Relaxed structures: Pb3O4

A uniaxial stress strained Pb3O4 along [100]. Positive strain is tensile. The atoms and the rest of the lattice relaxed, so that the only stress is the imposed one.

Pb3O4 (P42/mbc), -2% uniaxial strain along [100], relaxed in PBEsol (Quantum ESPRESSO):
{"group": "Pbam", "cell": {"a": 8.648, "b": 8.996, "c": 6.66}, "sites": [["O", "4g", 0.0957, 0.6335, 0], ["O", "4h", 0.1402, 0.5912, 0.5], ["O", "8i", 0.172, 0.3277, 0.2506], ["Pb", "4f", 0, 0.5, 0.2505], ["Pb", "4g", 0.1355, 0.1681, 0], ["Pb", "4h", 0.1587, 0.85, 0.5]]}

Pb3O4 (P42/mbc), -1% uniaxial strain along [100], relaxed in PBEsol (Quantum ESPRESSO):
{"group": "Pbam", "cell": {"a": 8.736, "b": 8.913, "c": 6.657}, "sites": [["O", "4g", 0.0944, 0.6352, 0], ["O", "4h", 0.1386, 0.5922, 0.5], ["O", "8i", 0.1721, 0.3279, 0.2503], ["Pb", "4f", 0, 0.5, 0.2503], ["Pb", "4g", 0.1393, 0.1659, 0], ["Pb", "4h", 0.161, 0.8533, 0.5]]}

Pb3O4 (P42/mbc), +1% uniaxial strain along [100], relaxed in PBEsol (Quantum ESPRESSO):
{"group": "Pbam", "cell": {"a": 8.732, "b": 8.913, "c": 6.658}, "sites": [["O", "4g", 0.1386, 0.4078, 0], ["O", "4h", 0.0944, 0.3648, 0.5], ["O", "8i", 0.1722, 0.6722, 0.2497], ["Pb", "4f", 0, 0.5, 0.2497], ["Pb", "4g", 0.1609, 0.1466, 0], ["Pb", "4h", 0.1392, 0.8342, 0.5]]}

Pb3O4 (P42/mbc), +2% uniaxial strain along [100], relaxed in PBEsol (Quantum ESPRESSO):
{"group": "Pbam", "cell": {"a": 8.638, "b": 9.001, "c": 6.66}, "sites": [["O", "4g", 0.1404, 0.4088, 0], ["O", "4h", 0.0958, 0.3666, 0.5], ["O", "8i", 0.1721, 0.6723, 0.2494], ["Pb", "4f", 0, 0.5, 0.2495], ["Pb", "4g", 0.1584, 0.1502, 0], ["Pb", "4h", 0.1352, 0.8318, 0.5]]}

Pb3O4 (P42/mbc), +2% uniaxial strain along [100], other dimensions held, relaxed in PBEsol (Quantum ESPRESSO):
{"group": "Pbam", "cell": {"a": 8.824, "b": 9.001, "c": 6.659}, "sites": [["O", "4g", 0.1366, 0.4073, 0], ["O", "4h", 0.0946, 0.3664, 0.5], ["O", "8i", 0.1711, 0.671, 0.2497], ["Pb", "4f", 0, 0.5, 0.2498], ["Pb", "4g", 0.1632, 0.1485, 0], ["Pb", "4h", 0.1415, 0.832, 0.5]]}
